Relaxed structures: AlH3

Films of AlH3 with (010) faces were cut to different thicknesses. Each has the bulk's composition, and bare surfaces. The in-plane lattice was held at the bulk's, and all atoms relaxed.

The (010) surface of AlH3 (Pnnm), 3.7 Å film, relaxed in PBEsol (GPAW):
12
Lattice="5.7351 0 0 0 5.4121 0 0 0 15.8689" pbc="T T F"
H 2.868 1.654 6.734
H 0 2.102 6.908
H 1.584 3.847 6.881
H 4.151 3.847 6.881
Al 0 3.853 7.384
H 0 0 7.934
Al 2.868 2.706 7.934
Al 0 1.559 8.485
H 1.584 1.566 8.988
H 4.151 1.566 8.988
H 0 3.31 8.961
H 2.868 3.758 9.135

The (010) surface of AlH3 (Pnnm), 11.0 Å film, relaxed in PBEsol (GPAW):
36
Lattice="5.7351 0 0 0 5.4121 0 0 0 23.2001" pbc="T T F"
H 2.868 2.159 6.327
H 0 2.511 6.968
H 0 0.317 7.45
H 1.68 4.128 7.466
H 4.055 4.128 7.466
Al 0 4.067 7.674
Al 2.868 2.832 7.787
Al 0 1.655 8.537
H 1.697 1.757 8.584
H 4.038 1.757 8.584
H 0 3.368 9.208
H 2.868 3.668 9.391
H 0 0.723 9.974
H 2.868 0.532 10.557
Al 2.868 4.263 10.971
H 1.135 4.255 11.061
H 4.6 4.255 11.061
Al 0 0 11.6
H 2.868 2.706 11.6
H 1.135 1.157 12.139
H 4.6 1.157 12.139
Al 2.868 1.149 12.229
H 2.868 4.88 12.643
H 0 4.689 13.226
H 2.868 1.744 13.809
H 0 2.045 13.992
H 1.697 3.655 14.617
H 4.038 3.655 14.617
Al 0 3.757 14.664
Al 2.868 2.58 15.413
Al 0 1.345 15.527
H 1.68 1.284 15.734
H 4.055 1.284 15.734
H 0 5.095 15.75
H 0 2.901 16.232
H 2.868 3.253 16.873
